TaSnS2Te2 (P-6m2)

TaSnS2Te2 was built from WSnS2Te2 (P-6m2; itself made from WS2 by substitution) by replacing W by Ta.

Method
We optimised the atoms and lattice with plane-wave rev-vdW-DF2 in VASP, keeping the symmetry.

Computing times, on virtual CPUs of a shared server
Method | k-points | One run
rev-vdW-DF2 (VASP) | 11×11×3 | 2.1 min on 1 CPU
One run is the wall time to compute the 6-atom cell from scratch, at fixed geometry with those k-points, plus any analysis of its bands, orbitals and charges, which differs between methods.

A machine-learned potential finds that this structure, once disturbed, distorts and gains at least 142 meV per atom. The density of states is a broadened average over interpolated bands, and can be 20% or more from the value at the Fermi level itself. The formation energy's elemental references include the S8 molecule.

Structure
{"space_group": "P-6m2 (No. 187)", "abc_angstrom": [3.648, 3.648, 12.743], "angles": [90, 90, 120], "sites": [["S", "2i", 0.6667, 0.3333, 0.3721], ["Sn", "1b", 0, 0, 0.5], ["Te", "2g", 0, 0, 0.1448], ["Ta", "1e", 0.6667, 0.3333, 0]]}

Properties
Formation energy (eV/atom): rev-vdW-DF2 gives −0.284
Volume per atom (Å³): rev-vdW-DF2 gives 24.47
Density of states at E_F (states/eV per atom): rev-vdW-DF2 gives 0.57

It has no band gap in rev-vdW-DF2, and the states at the Fermi level are mainly Ta d and Te p.